Relaxed structures: Ti2GeO6

Films of Ti2GeO6 with (001) faces were cut to different thicknesses. Each has the bulk's composition, and bare surfaces. Indices refer to the conventional cell of the ordered crystal (P42/mnm). The in-plane lattice was held at the bulk's, and all atoms relaxed.

Ti2GeO6 (P42/mnm), relaxed in PBEsol:
{"group": "P4_2/mnm", "cell": {"a": 4.536, "c": 8.796}, "sites": [["Ge", "2a", 0, 0, 0], ["O", "4f", 0.1993, 0.8007, 0.5], ["O", "8j", 0.1927, 0.8073, 0.1622], ["Ti", "4e", 0, 0, 0.3346]]}

Ti2GeO6 (P42/mnm), relaxed in r2SCAN+D3(BJ)-ATM:
{"group": "P4_2/mnm", "cell": {"a": 4.524, "c": 8.797}, "sites": [["Ge", "2a", 0, 0, 0], ["O", "4f", 0.2005, 0.7995, 0.5], ["O", "8j", 0.1925, 0.8075, 0.1614], ["Ti", "4e", 0, 0, 0.3344]]}

The (001) surface of Ti2GeO6 (P42/mnm), 4.4 Å film, relaxed in HSE06:
9
Lattice="4.522 0 0 0 4.522 0 0 0 15.91" pbc="T T F"
O 3.565 0.957 6.567
Ti 2.261 2.261 6.613
O 0.957 3.565 6.567
Ge 0 0 7.955
O 1.368 1.368 7.955
O 3.154 3.154 7.955
O 3.565 0.957 9.343
Ti 2.261 2.261 9.297
O 0.957 3.565 9.343

The (001) surface of Ti2GeO6 (P42/mnm), 4.4 Å film, relaxed in PBEsol:
9
Lattice="4.5361 0 0 0 4.5361 0 0 0 15.91" pbc="T T F"
O 3.58 0.956 6.569
Ti 2.268 2.268 6.607
O 0.956 3.58 6.569
Ge 0 0 7.955
O 1.377 1.377 7.955
O 3.159 3.159 7.955
O 3.58 0.956 9.341
Ti 2.268 2.268 9.303
O 0.956 3.58 9.341

The (001) surface of Ti2GeO6 (P42/mnm), 4.4 Å film, relaxed in r2SCAN:
9
Lattice="4.5338 0 0 0 4.5338 0 0 0 15.91" pbc="T T F"
O 3.581 0.953 6.57
Ti 2.267 2.267 6.606
O 0.953 3.581 6.57
Ge 0 0 7.955
O 1.37 1.37 7.955
O 3.164 3.164 7.955
O 3.581 0.953 9.34
Ti 2.267 2.267 9.304
O 0.953 3.581 9.34

The (001) surface of Ti2GeO6 (P42/mnm), 4.4 Å film, relaxed in r2SCAN+D3(BJ)-ATM:
9
Lattice="4.5246 0 0 0 4.5246 0 0 0 15.91" pbc="T T F"
O 3.575 0.95 6.568
Ti 2.262 2.262 6.605
O 0.95 3.575 6.568
Ge 0 0 7.955
O 1.366 1.366 7.955
O 3.158 3.158 7.955
O 3.575 0.95 9.342
Ti 2.262 2.262 9.305
O 0.95 3.575 9.342

The (001) surface of Ti2GeO6 (P42/mnm), 8.8 Å film, relaxed in HSE06:
18
Lattice="4.522 0 0 0 4.522 0 0 0 20.3078" pbc="T T F"
O 3.554 0.968 6.434
O 0.968 3.554 6.434
Ti 2.261 2.261 6.781
Ge 0 0 7.614
O 1.322 1.322 7.985
O 3.2 3.2 7.985
O 3.632 0.89 9.337
O 0.89 3.632 9.337
Ti 2.261 2.261 9.655
Ti 0 0 10.653
O 1.371 1.371 10.971
O 3.151 3.151 10.971
O 3.583 0.939 12.323
O 0.939 3.583 12.323
Ge 2.261 2.261 12.693
Ti 0 0 13.527
O 1.293 1.293 13.874
O 3.229 3.229 13.874

The (001) surface of Ti2GeO6 (P42/mnm), 8.8 Å film, relaxed in PBEsol:
18
Lattice="4.5361 0 0 0 4.5361 0 0 0 20.3078" pbc="T T F"
O 3.567 0.969 6.43
O 0.969 3.567 6.43
Ti 2.268 2.268 6.781
Ge 0 0 7.625
O 1.332 1.332 7.998
O 3.204 3.204 7.998
O 3.642 0.894 9.332
O 0.894 3.642 9.332
Ti 2.268 2.268 9.646
Ti 0 0 10.662
O 1.374 1.374 10.976
O 3.162 3.162 10.976
O 3.6 0.936 12.31
O 0.936 3.6 12.31
Ge 2.268 2.268 12.683
Ti 0 0 13.527
O 1.299 1.299 13.878
O 3.237 3.237 13.878

The (001) surface of Ti2GeO6 (P42/mnm), 8.8 Å film, relaxed in r2SCAN:
18
Lattice="4.5338 0 0 0 4.5338 0 0 0 20.3078" pbc="T T F"
O 3.568 0.966 6.431
O 0.966 3.568 6.431
Ti 2.267 2.267 6.768
Ge 0 0 7.62
O 1.326 1.326 7.985
O 3.208 3.208 7.985
O 3.642 0.892 9.329
O 0.892 3.642 9.329
Ti 2.267 2.267 9.644
Ti 0 0 10.664
O 1.375 1.375 10.978
O 3.158 3.158 10.978
O 3.593 0.941 12.323
O 0.941 3.593 12.323
Ge 2.267 2.267 12.688
Ti 0 0 13.54
O 1.301 1.301 13.876
O 3.232 3.232 13.876

The (001) surface of Ti2GeO6 (P42/mnm), 8.8 Å film, relaxed in r2SCAN+D3(BJ)-ATM:
18
Lattice="4.5246 0 0 0 4.5246 0 0 0 20.3078" pbc="T T F"
O 3.562 0.962 6.435
O 0.962 3.562 6.435
Ti 2.262 2.262 6.769
Ge 0 0 7.629
O 1.324 1.324 7.99
O 3.201 3.201 7.99
O 3.635 0.889 9.328
O 0.889 3.635 9.328
Ti 2.262 2.262 9.64
Ti 0 0 10.668
O 1.373 1.373 10.98
O 3.152 3.152 10.98
O 3.586 0.938 12.318
O 0.938 3.586 12.318
Ge 2.262 2.262 12.679
Ti 0 0 13.539
O 1.3 1.3 13.873
O 3.225 3.225 13.873

The (001) surface of Ti2GeO6 (P42/mnm), 13.2 Å film, relaxed in HSE06:
27
Lattice="4.522 0 0 0 4.522 0 0 0 24.7057" pbc="T T F"
O 3.566 0.956 6.513
O 0.956 3.566 6.513
Ti 2.261 2.261 6.731
Ge 0 0 7.766
O 1.354 1.354 7.999
O 3.168 3.168 7.999
O 3.655 0.867 9.361
O 0.867 3.655 9.361
Ti 2.261 2.261 9.51
Ti 0 0 10.85
O 1.389 1.389 10.94
O 3.133 3.133 10.94
O 3.615 0.907 12.353
Ge 2.261 2.261 12.353
O 0.907 3.615 12.353
O 1.389 1.389 13.766
O 3.133 3.133 13.766
Ti 0 0 13.856
Ti 2.261 2.261 15.195
O 3.655 0.867 15.344
O 0.867 3.655 15.344
O 1.354 1.354 16.707
O 3.168 3.168 16.707
Ge 0 0 16.94
Ti 2.261 2.261 17.975
O 3.566 0.956 18.192
O 0.956 3.566 18.192

The (001) surface of Ti2GeO6 (P42/mnm), 13.2 Å film, relaxed in PBEsol:
27
Lattice="4.5361 0 0 0 4.5361 0 0 0 24.7057" pbc="T T F"
O 3.577 0.959 6.499
O 0.959 3.577 6.499
Ti 2.268 2.268 6.719
Ge 0 0 7.758
O 1.36 1.36 7.995
O 3.176 3.176 7.995
O 3.665 0.871 9.356
O 0.871 3.665 9.356
Ti 2.268 2.268 9.503
Ti 0 0 10.849
O 1.389 1.389 10.935
O 3.147 3.147 10.935
O 3.626 0.91 12.353
Ge 2.268 2.268 12.353
O 0.91 3.626 12.353
O 1.389 1.389 13.771
O 3.147 3.147 13.771
Ti 0 0 13.857
Ti 2.268 2.268 15.202
O 3.665 0.871 15.35
O 0.871 3.665 15.35
O 1.36 1.36 16.71
O 3.176 3.176 16.71
Ge 0 0 16.948
Ti 2.268 2.268 17.987
O 3.577 0.959 18.207
O 0.959 3.577 18.207

The (001) surface of Ti2GeO6 (P42/mnm), 13.2 Å film, relaxed in r2SCAN:
27
Lattice="4.5338 0 0 0 4.5338 0 0 0 24.7057" pbc="T T F"
O 3.579 0.955 6.498
O 0.955 3.579 6.498
Ti 2.267 2.267 6.709
Ge 0 0 7.753
O 1.353 1.353 7.985
O 3.18 3.18 7.985
O 3.664 0.87 9.348
O 0.87 3.664 9.348
Ti 2.267 2.267 9.499
Ti 0 0 10.846
O 1.392 1.392 10.939
O 3.142 3.142 10.939
O 3.619 0.914 12.353
Ge 2.267 2.267 12.353
O 0.914 3.619 12.353
O 1.392 1.392 13.767
O 3.142 3.142 13.767
Ti 0 0 13.86
Ti 2.267 2.267 15.206
O 3.664 0.87 15.358
O 0.87 3.664 15.358
O 1.353 1.353 16.721
O 3.18 3.18 16.721
Ge 0 0 16.952
Ti 2.267 2.267 17.997
O 3.579 0.955 18.207
O 0.955 3.579 18.207

The (001) surface of Ti2GeO6 (P42/mnm), 13.2 Å film, relaxed in r2SCAN+D3(BJ)-ATM:
27
Lattice="4.5246 0 0 0 4.5246 0 0 0 24.7057" pbc="T T F"
O 3.572 0.952 6.5
O 0.952 3.572 6.5
Ti 2.262 2.262 6.712
Ge 0 0 7.758
O 1.35 1.35 7.989
O 3.174 3.174 7.989
O 3.656 0.868 9.349
O 0.868 3.656 9.349
Ti 2.262 2.262 9.502
Ti 0 0 10.848
O 1.388 1.388 10.941
O 3.137 3.137 10.941
O 3.612 0.913 12.353
Ge 2.262 2.262 12.353
O 0.913 3.612 12.353
O 1.388 1.388 13.765
O 3.137 3.137 13.765
Ti 0 0 13.858
Ti 2.262 2.262 15.204
O 3.656 0.868 15.356
O 0.868 3.656 15.356
O 1.35 1.35 16.716
O 3.174 3.174 16.716
Ge 0 0 16.947
Ti 2.262 2.262 17.993
O 3.572 0.952 18.205
O 0.952 3.572 18.205

The (001) surface of Ti2GeO6 (P42/mnm), 17.6 Å film, relaxed in HSE06:
36
Lattice="4.522 0 0 0 4.522 0 0 0 29.1036" pbc="T T F"
O 3.564 0.958 6.504
O 0.958 3.564 6.504
Ti 2.261 2.261 6.747
Ge 0 0 7.743
O 1.349 1.349 8.004
O 3.173 3.173 8.004
O 3.652 0.87 9.357
O 0.87 3.652 9.357
Ti 2.261 2.261 9.542
Ti 0 0 10.809
O 1.39 1.39 10.955
O 3.132 3.132 10.955
O 3.617 0.905 12.338
O 0.905 3.617 12.338
Ge 2.261 2.261 12.416
Ti 0 0 13.755
O 1.389 1.389 13.793
O 3.133 3.133 13.793
O 3.65 0.872 15.31
Ti 2.261 2.261 15.349
O 0.872 3.65 15.31
Ge 0 0 16.687
O 1.356 1.356 16.766
O 3.166 3.166 16.766
O 3.651 0.871 18.149
O 0.871 3.651 18.149
Ti 2.261 2.261 18.295
Ti 0 0 19.561
O 1.391 1.391 19.746
O 3.131 3.131 19.746
O 3.61 0.912 21.099
O 0.912 3.61 21.099
Ge 2.261 2.261 21.361
Ti 0 0 22.357
O 1.303 1.303 22.599
O 3.219 3.219 22.599

The (001) surface of Ti2GeO6 (P42/mnm), 17.6 Å film, relaxed in PBEsol:
36
Lattice="4.5361 0 0 0 4.5361 0 0 0 29.1036" pbc="T T F"
O 3.576 0.96 6.485
O 0.96 3.576 6.485
Ti 2.268 2.268 6.733
Ge 0 0 7.731
O 1.356 1.356 7.999
O 3.18 3.18 7.999
O 3.662 0.874 9.347
O 0.874 3.662 9.347
Ti 2.268 2.268 9.532
Ti 0 0 10.804
O 1.39 1.39 10.947
O 3.146 3.146 10.947
O 3.628 0.908 12.333
O 0.908 3.628 12.333
Ge 2.268 2.268 12.413
Ti 0 0 13.753
O 1.391 1.391 13.798
O 3.145 3.145 13.798
O 3.659 0.877 15.306
O 0.877 3.659 15.306
Ti 2.268 2.268 15.35
Ge 0 0 16.691
O 1.36 1.36 16.771
O 3.176 3.176 16.771
O 3.658 0.878 18.156
O 0.878 3.658 18.156
Ti 2.268 2.268 18.3
Ti 0 0 19.572
O 1.394 1.394 19.757
O 3.142 3.142 19.757
O 3.624 0.912 21.105
O 0.912 3.624 21.105
Ge 2.268 2.268 21.372
Ti 0 0 22.371
O 1.308 1.308 22.618
O 3.228 3.228 22.618

The (001) surface of Ti2GeO6 (P42/mnm), 17.6 Å film, relaxed in r2SCAN:
36
Lattice="4.5338 0 0 0 4.5338 0 0 0 29.1036" pbc="T T F"
O 3.577 0.956 6.483
O 0.956 3.577 6.483
Ti 2.267 2.267 6.719
Ge 0 0 7.725
O 1.349 1.349 7.985
O 3.184 3.184 7.985
O 3.661 0.873 9.337
O 0.873 3.661 9.337
Ti 2.267 2.267 9.524
Ti 0 0 10.8
O 1.393 1.393 10.948
O 3.141 3.141 10.948
O 3.622 0.912 12.331
O 0.912 3.622 12.331
Ge 2.267 2.267 12.408
Ti 0 0 13.755
O 1.392 1.392 13.788
O 3.142 3.142 13.788
O 3.659 0.875 15.315
Ti 2.267 2.267 15.349
O 0.875 3.659 15.315
Ge 0 0 16.695
O 1.355 1.355 16.772
O 3.179 3.179 16.772
O 3.66 0.874 18.156
O 0.874 3.66 18.156
Ti 2.267 2.267 18.304
Ti 0 0 19.58
O 1.394 1.394 19.767
O 3.14 3.14 19.767
O 3.616 0.917 21.119
O 0.917 3.616 21.119
Ge 2.267 2.267 21.379
Ti 0 0 22.385
O 1.311 1.311 22.621
O 3.223 3.223 22.621

The (001) surface of Ti2GeO6 (P42/mnm), 17.6 Å film, relaxed in r2SCAN+D3(BJ)-ATM:
36
Lattice="4.5246 0 0 0 4.5246 0 0 0 29.1036" pbc="T T F"
O 3.571 0.954 6.488
O 0.954 3.571 6.488
Ti 2.262 2.262 6.724
Ge 0 0 7.733
O 1.346 1.346 7.992
O 3.178 3.178 7.992
O 3.653 0.871 9.341
O 0.871 3.653 9.341
Ti 2.262 2.262 9.528
Ti 0 0 10.804
O 1.389 1.389 10.952
O 3.136 3.136 10.952
O 3.614 0.911 12.333
O 0.911 3.614 12.333
Ge 2.262 2.262 12.41
Ti 0 0 13.757
O 1.389 1.389 13.789
O 3.136 3.136 13.789
O 3.651 0.873 15.314
Ti 2.262 2.262 15.347
O 0.873 3.651 15.314
Ge 0 0 16.694
O 1.351 1.351 16.77
O 3.173 3.173 16.77
O 3.651 0.873 18.152
O 0.873 3.651 18.152
Ti 2.262 2.262 18.299
Ti 0 0 19.575
O 1.391 1.391 19.763
O 3.134 3.134 19.763
O 3.608 0.916 21.112
O 0.916 3.608 21.112
Ge 2.262 2.262 21.371
Ti 0 0 22.379
O 1.309 1.309 22.616
O 3.216 3.216 22.616
